Relaxed structures: CuGaSe2

In CuGaSe2, every Ga atom was replaced by Al, In or Tl. Each began in the structure of CuGaSe2, and the atoms and the lattice relaxed within its symmetry.

CuTlSe2 (I-42d), relaxed in PBE (VASP):
{"group": "I-42d", "cell": {"a": 5.963, "c": 12.028}, "sites": [["Cu", "4a", 0, 0, 0], ["Se", "8d", 0.2021, 0.75, 0.125], ["Tl", "4b", 0, 0, 0.5]]}

CuAlSe2 (I-42d), held on the lattice of CuGaSe2, relaxed in PBE (VASP):
{"group": "I-42d", "cell": {"a": 5.678, "c": 11.268}, "sites": [["Al", "4b", 0, 0, 0.5], ["Cu", "4a", 0, 0, 0], ["Se", "8d", 0.2474, 0.75, 0.625]]}
